Cubic BaSrNiAsO6 from first principles

BaSrNiAsO6 was derived from BaSrNiBiO6 (F-43m) by replacing Bi by As.

Structure relaxed by PBEsol in the program VASP. Also run on that structure: r2SCAN (VASP) and PBE (Quantum ESPRESSO). Relaxed separately: the machine-learned potential MACE-MPA-0.

Computing times, on virtual CPUs of a shared server
Method | k-points | One run
PBEsol (VASP) | 7×7×7 | 92 s on 1 CPU
r2SCAN (VASP) | 7×7×7 | 10 min on 1 CPU
MACE-MPA-0 | n/a | under 1 s on 1 CPU
One run is the wall time to compute the 10-atom cell from scratch, at fixed geometry with those k-points, plus any analysis of its bands, orbitals and charges, which differs between methods.

The density of states is a broadened average over interpolated bands, and can be 20% or more from the value at the Fermi level itself. The orbitals' densities at the program's own Fermi level add up to more than the PBEsol density of states. Two such values in three are over 10% too low, and some by half. The properties listed below are for a state with no moment on Ni.

Formation energy (eV/atom): PBEsol gives −1.860
Volume per atom (Å³): PBEsol gives 11.57, MACE-MPA-0 gives 12.52
Bulk modulus (GPa): MACE-MPA-0 gives 129
Density of states at E_F (states/eV per atom): PBEsol gives 0.37, r2SCAN gives 0.16, PBE gives 0.30

It has no band gap in PBEsol, and the states at the Fermi level are mainly Ni d and O p.

At 0 K, MACE-MPA-0 finds no imaginary vibration in a supercell of 80 atoms.

data_BaSrNiAsO6
_symmetry_space_group_name_H-M 'F-43m'
_symmetry_Int_Tables_number 216
_cell_length_a 7.736
_cell_length_b 7.736
_cell_length_c 7.736
_cell_angle_alpha 90
_cell_angle_beta 90
_cell_angle_gamma 90
loop_
_atom_site_label
_atom_site_fract_x
_atom_site_fract_y
_atom_site_fract_z
O1 0 0 0.2446
Ni1 0 0 0.5
Sr1 0.25 0.25 0.75
Ba1 0.25 0.25 0.25
As1 0 0 0